Relaxed structures: Ga2AlBP4

Biaxial strain was applied to Ga2AlBP4 in the (10-10) plane. Positive strain is tensile. Indices refer to the conventional cell of the ordered crystal (P3m1). The atoms and the rest of the lattice relaxed, so that the only stress is the imposed one.

Ga2AlBP4 (P3m1), relaxed in HSE06 (our DFT code):
{"group": "P3m1", "cell": {"a": 3.69, "c": 12.346}, "sites": [["Al", "1b", "1/3", "2/3", 0.2389], ["B", "1a", 0, 0, 0.0046], ["Ga", "1a", 0, 0, 0.5016], ["Ga", "1b", "1/3", "2/3", 0.7631], ["P", "1a", 0, 0, 0.1657], ["P", "1a", 0, 0, 0.6918], ["P", "1b", "1/3", "2/3", 0.4297], ["P", "1b", "1/3", "2/3", 0.9547]]}

Ga2AlBP4 (P3m1), relaxed in WC (GPAW):
{"group": "P3m1", "cell": {"a": 3.693, "c": 12.389}, "sites": [["Al", "1b", "1/3", "2/3", 0.2385], ["B", "1a", 0, 0, 0.0048], ["Ga", "1a", 0, 0, 0.5016], ["Ga", "1b", "1/3", "2/3", 0.7641], ["P", "1a", 0, 0, 0.1652], ["P", "1a", 0, 0, 0.6916], ["P", "1b", "1/3", "2/3", 0.4284], ["P", "1b", "1/3", "2/3", 0.9558]]}

Ga2AlBP4 (P3m1), relaxed in r2SCAN+rVV10+SOC (our DFT code):
{"group": "P3m1", "cell": {"a": 3.681, "c": 12.319}, "sites": [["Al", "1b", "1/3", "2/3", 0.2396], ["B", "1a", 0, 0, 0.0042], ["Ga", "1a", 0, 0, 0.502], ["Ga", "1b", "1/3", "2/3", 0.7625], ["P", "1a", 0, 0, 0.1659], ["P", "1a", 0, 0, 0.6917], ["P", "1b", "1/3", "2/3", 0.4305], ["P", "1b", "1/3", "2/3", 0.9536]]}

Ga2AlBP4 (P3m1), -1.5% biaxial strain in the (10-10) plane, relaxed in HSE06 (our DFT code):
{"group": "Cm", "cell": {"a": 6.45, "b": 3.635, "c": 12.161, "beta": 90.13}, "sites": [["Al", "2a", 0.4989, 0.5, 0.2389], ["B", "2a", 0.1648, 0.5, 0.004], ["Ga", "2a", 0.0009, 0, 0.7626], ["Ga", "2a", 0.1665, 0.5, 0.5013], ["P", "2a", 0.0003, 0, 0.9548], ["P", "2a", 0.1684, 0.5, 0.1662], ["P", "2a", 0.1703, 0.5, 0.6921], ["P", "2a", 0.4964, 0.5, 0.4302]]}

Ga2AlBP4 (P3m1), -1.5% biaxial strain in the (10-10) plane, relaxed in PBEsol (our DFT code):
{"group": "Cm", "cell": {"a": 6.425, "b": 3.619, "c": 12.135, "beta": 90.13}, "sites": [["Al", "2a", 0.4989, 0.5, 0.2393], ["B", "2a", 0.165, 0.5, 0.003], ["Ga", "2a", 0.0009, 0, 0.7628], ["Ga", "2a", 0.1663, 0.5, 0.502], ["P", "2a", 0.0004, 0, 0.9545], ["P", "2a", 0.1686, 0.5, 0.1653], ["P", "2a", 0.1705, 0.5, 0.6922], ["P", "2a", 0.4961, 0.5, 0.4308]]}

Ga2AlBP4 (P3m1), -1.5% biaxial strain in the (10-10) plane, relaxed in r2SCAN (our DFT code):
{"group": "Cm", "cell": {"a": 6.452, "b": 3.636, "c": 12.153, "beta": 90.14}, "sites": [["Al", "2a", 0.4987, 0.5, 0.2394], ["B", "2a", 0.1645, 0.5, 0.004], ["Ga", "2a", 0.0011, 0, 0.7619], ["Ga", "2a", 0.1666, 0.5, 0.5015], ["P", "2a", 0.0005, 0, 0.9538], ["P", "2a", 0.1682, 0.5, 0.1666], ["P", "2a", 0.1704, 0.5, 0.692], ["P", "2a", 0.4966, 0.5, 0.4309]]}

Ga2AlBP4 (P3m1), -1.5% biaxial strain in the (10-10) plane, relaxed in r2SCAN+rVV10+SOC (our DFT code):
{"group": "Cm", "cell": {"a": 6.435, "b": 3.626, "c": 12.134, "beta": 90.14}, "sites": [["Al", "2a", 0.4988, 0.5, 0.2395], ["B", "2a", 0.1647, 0.5, 0.0037], ["Ga", "2a", 0.001, 0, 0.7621], ["Ga", "2a", 0.1665, 0.5, 0.5017], ["P", "2a", 0.0004, 0, 0.9537], ["P", "2a", 0.1684, 0.5, 0.1664], ["P", "2a", 0.1705, 0.5, 0.692], ["P", "2a", 0.4964, 0.5, 0.431]]}

Ga2AlBP4 (P3m1), +1.5% biaxial strain in the (10-10) plane, relaxed in HSE06 (our DFT code):
{"group": "Cm", "cell": {"a": 6.339, "b": 3.745, "c": 12.531, "beta": 90.13}, "sites": [["Al", "2a", 0.0013, 0, 0.7612], ["B", "2a", 0.1683, 0.5, 0.9947], ["Ga", "2a", 0.1666, 0.5, 0.4983], ["Ga", "2a", 0.4991, 0.5, 0.2366], ["P", "2a", 0.0031, 0, 0.5707], ["P", "2a", 0.1633, 0.5, 0.3084], ["P", "2a", 0.1653, 0.5, 0.8347], ["P", "2a", 0.4998, 0.5, 0.0453]]}

Ga2AlBP4 (P3m1), +1.5% biaxial strain in the (10-10) plane, relaxed in PBEsol (our DFT code):
{"group": "Cm", "cell": {"a": 6.309, "b": 3.729, "c": 12.505, "beta": 90.13}, "sites": [["Al", "2a", 0.4986, 0.5, 0.2392], ["B", "2a", 0.3319, 0, 0.0043], ["Ga", "2a", 0.0008, 0, 0.7636], ["Ga", "2a", 0.3333, 0, 0.5024], ["P", "2a", 0.0003, 0, 0.9544], ["P", "2a", 0.3348, 0, 0.1644], ["P", "2a", 0.3368, 0, 0.6917], ["P", "2a", 0.4967, 0.5, 0.4299]]}

Ga2AlBP4 (P3m1), +1.5% biaxial strain in the (10-10) plane, relaxed in r2SCAN (our DFT code):
{"group": "Cm", "cell": {"a": 6.342, "b": 3.747, "c": 12.523, "beta": 90.14}, "sites": [["Al", "2a", 0.4986, 0.5, 0.2393], ["B", "2a", 0.3315, 0, 0.0052], ["Ga", "2a", 0.001, 0, 0.7627], ["Ga", "2a", 0.3335, 0, 0.5019], ["P", "2a", 0.0004, 0, 0.9537], ["P", "2a", 0.3346, 0, 0.1657], ["P", "2a", 0.3368, 0, 0.6915], ["P", "2a", 0.497, 0.5, 0.43]]}

Ga2AlBP4 (P3m1), +1.5% biaxial strain in the (10-10) plane, relaxed in r2SCAN+rVV10+SOC (our DFT code):
{"group": "Cm", "cell": {"a": 6.324, "b": 3.736, "c": 12.504, "beta": 90.14}, "sites": [["Al", "2a", 0.4986, 0.5, 0.2395], ["B", "2a", 0.3316, 0, 0.0049], ["Ga", "2a", 0.001, 0, 0.7628], ["Ga", "2a", 0.3334, 0, 0.5022], ["P", "2a", 0.0003, 0, 0.9536], ["P", "2a", 0.3347, 0, 0.1655], ["P", "2a", 0.3368, 0, 0.6914], ["P", "2a", 0.4969, 0.5, 0.43]]}

Ga2AlBP4 (P3m1), +3% biaxial strain in the (10-10) plane, relaxed in HSE06 (our DFT code):
{"group": "Cm", "cell": {"a": 6.294, "b": 3.801, "c": 12.716, "beta": 90.26}, "sites": [["Al", "2a", 0.0026, 0, 0.7614], ["B", "2a", 0.1699, 0.5, 0.994], ["Ga", "2a", 0.1663, 0.5, 0.4983], ["Ga", "2a", 0.4982, 0.5, 0.2365], ["P", "2a", 0.0058, 0, 0.5711], ["P", "2a", 0.1601, 0.5, 0.3086], ["P", "2a", 0.1641, 0.5, 0.835], ["P", "2a", 0.4996, 0.5, 0.0451]]}

Ga2AlBP4 (P3m1), +3% biaxial strain in the (10-10) plane, relaxed in PBEsol (our DFT code):
{"group": "Cm", "cell": {"a": 6.261, "b": 3.784, "c": 12.69, "beta": 90.27}, "sites": [["Al", "2a", 0.4972, 0.5, 0.239], ["B", "2a", 0.3305, 0, 0.0051], ["Ga", "2a", 0.0016, 0, 0.7638], ["Ga", "2a", 0.3336, 0, 0.5025], ["P", "2a", 0.0006, 0, 0.9545], ["P", "2a", 0.3361, 0, 0.1641], ["P", "2a", 0.34, 0, 0.6915], ["P", "2a", 0.4938, 0.5, 0.4295]]}

Ga2AlBP4 (P3m1), +3% biaxial strain in the (10-10) plane, relaxed in r2SCAN (our DFT code):
{"group": "Cm", "cell": {"a": 6.298, "b": 3.802, "c": 12.708, "beta": 90.29}, "sites": [["Al", "2a", 0.4972, 0.5, 0.239], ["B", "2a", 0.3297, 0, 0.0059], ["Ga", "2a", 0.0021, 0, 0.7629], ["Ga", "2a", 0.3337, 0, 0.5019], ["P", "2a", 0.0008, 0, 0.9539], ["P", "2a", 0.3356, 0, 0.1655], ["P", "2a", 0.34, 0, 0.6913], ["P", "2a", 0.4943, 0.5, 0.4296]]}

Ga2AlBP4 (P3m1), +3% biaxial strain in the (10-10) plane, relaxed in WC (GPAW):
{"group": "Cm", "cell": {"a": 6.287, "b": 3.804, "c": 12.761, "beta": 90.29}, "sites": [["Al", "2a", 0.497, 0.5, 0.2383], ["B", "2a", 0.3301, 0, 0.0062], ["Ga", "2a", 0.0019, 0, 0.7646], ["Ga", "2a", 0.3335, 0, 0.5018], ["P", "2a", 0.0008, 0, 0.9558], ["P", "2a", 0.336, 0, 0.1644], ["P", "2a", 0.3406, 0, 0.6912], ["P", "2a", 0.4933, 0.5, 0.4277]]}

Ga2AlBP4 (P3m1), +3% biaxial strain in the (10-10) plane, relaxed in r2SCAN+rVV10+SOC (our DFT code):
{"group": "Cm", "cell": {"a": 6.278, "b": 3.791, "c": 12.689, "beta": 90.28}, "sites": [["Al", "2a", 0.4972, 0.5, 0.2393], ["B", "2a", 0.3299, 0, 0.0056], ["Ga", "2a", 0.0019, 0, 0.763], ["Ga", "2a", 0.3336, 0, 0.5022], ["P", "2a", 0.0006, 0, 0.9537], ["P", "2a", 0.3359, 0, 0.1653], ["P", "2a", 0.3401, 0, 0.6913], ["P", "2a", 0.4941, 0.5, 0.4297]]}

Ga2AlBP4 (P3m1), +3% biaxial strain in the (10-10) plane, other dimensions held, relaxed in HSE06 (our DFT code):
{"group": "Cm", "cell": {"a": 6.391, "b": 3.801, "c": 12.716, "beta": 90.0}, "sites": [["Al", "2a", 0.0023, 0, 0.7617], ["B", "2a", 0.1692, 0.5, 0.9937], ["Ga", "2a", 0.1665, 0.5, 0.4988], ["Ga", "2a", 0.4985, 0.5, 0.237], ["P", "2a", 0.0034, 0, 0.5708], ["P", "2a", 0.1619, 0.5, 0.3084], ["P", "2a", 0.1655, 0.5, 0.8345], ["P", "2a", 0.4994, 0.5, 0.0451]]}

Ga2AlBP4 (P3m1), +3% biaxial strain in the (10-10) plane, other dimensions held, relaxed in PBEsol (our DFT code):
{"group": "Cm", "cell": {"a": 6.363, "b": 3.784, "c": 12.69, "beta": 90.0}, "sites": [["Al", "2a", 0.4975, 0.5, 0.2387], ["B", "2a", 0.3311, 0, 0.0054], ["Ga", "2a", 0.0014, 0, 0.7632], ["Ga", "2a", 0.3335, 0, 0.502], ["P", "2a", 0.0008, 0, 0.9545], ["P", "2a", 0.3345, 0, 0.1646], ["P", "2a", 0.3381, 0, 0.6917], ["P", "2a", 0.4965, 0.5, 0.4298]]}

Ga2AlBP4 (P3m1), +3% biaxial strain in the (10-10) plane, other dimensions held, relaxed in r2SCAN (our DFT code):
{"group": "Cm", "cell": {"a": 6.393, "b": 3.802, "c": 12.708, "beta": 90.0}, "sites": [["Al", "2a", 0.4975, 0.5, 0.2388], ["B", "2a", 0.3305, 0, 0.0062], ["Ga", "2a", 0.0017, 0, 0.7624], ["Ga", "2a", 0.3335, 0, 0.5014], ["P", "2a", 0.0009, 0, 0.9539], ["P", "2a", 0.3343, 0, 0.1659], ["P", "2a", 0.3382, 0, 0.6915], ["P", "2a", 0.4966, 0.5, 0.4299]]}

Ga2AlBP4 (P3m1), +3% biaxial strain in the (10-10) plane, other dimensions held, relaxed in r2SCAN+rVV10+SOC (our DFT code):
{"group": "Cm", "cell": {"a": 6.375, "b": 3.791, "c": 12.689, "beta": 90.0}, "sites": [["Al", "2a", 0.4976, 0.5, 0.239], ["B", "2a", 0.3307, 0, 0.0059], ["Ga", "2a", 0.0016, 0, 0.7625], ["Ga", "2a", 0.3335, 0, 0.5017], ["P", "2a", 0.0008, 0, 0.9537], ["P", "2a", 0.3345, 0, 0.1658], ["P", "2a", 0.3382, 0, 0.6915], ["P", "2a", 0.4966, 0.5, 0.43]]}
